Relaxed structures: TaMoN2

In TaMoN2, one Mo atom in 8 (site 2 of 2) was replaced by Nb or W. All runs used one cell of 32 atoms, in which the atoms and the lattice relaxed.

Nb substituting for Mo (site 2 of 2) in TaMoN2 (P3m1), 1 in 8, relaxed in PBEsol (VASP):
{"group": "P3m1", "cell": {"a": 5.755, "c": 11.47}, "sites": [["Mo", "1a", 0, 0, 0.2475], ["Mo", "3d", 0.5002, 0.0005, 0.247], ["Mo", "3d", 0.5015, 0.0029, 0.0013], ["N", "1b", "1/3", "2/3", 0.1289], ["N", "1b", "1/3", "2/3", 0.3672], ["N", "1c", "2/3", "1/3", 0.6285], ["N", "1c", "2/3", "1/3", 0.8762], ["N", "3d", 0.1669, 0.3338, 0.6281], ["N", "3d", 0.167, 0.334, 0.8757], ["N", "3d", 0.3337, 0.1668, 0.13], ["N", "3d", 0.3337, 0.1669, 0.3673], ["Nb", "1a", 0, 0, 0.0014], ["Ta", "1a", 0, 0, 0.498], ["Ta", "1a", 0, 0, 0.7521], ["Ta", "3d", 0.0008, 0.5004, 0.7524], ["Ta", "3d", 0.5005, 0.0011, 0.4982]]}

W substituting for Mo (site 2 of 2) in TaMoN2 (P3m1), 1 in 8, relaxed in PBEsol (VASP):
{"group": "P3m1", "cell": {"a": 5.745, "c": 11.468}, "sites": [["Mo", "1a", 0, 0, 0.2474], ["Mo", "3d", 0.0012, 0.5006, 0.2466], ["Mo", "3d", 0.5038, 0.0077, 0.0014], ["N", "1b", "1/3", "2/3", 0.1273], ["N", "1b", "1/3", "2/3", 0.3669], ["N", "1c", "2/3", "1/3", 0.6288], ["N", "1c", "2/3", "1/3", 0.8752], ["N", "3d", 0.1655, 0.3311, 0.8774], ["N", "3d", 0.1667, 0.3334, 0.6286], ["N", "3d", 0.3308, 0.1654, 0.1291], ["N", "3d", 0.3338, 0.1669, 0.3669], ["Ta", "1a", 0, 0, 0.498], ["Ta", "1a", 0, 0, 0.7521], ["Ta", "3d", 0.0001, 0.5, 0.4982], ["Ta", "3d", 0.0005, 0.5002, 0.7528], ["W", "1a", 0, 0, 0.0015]]}
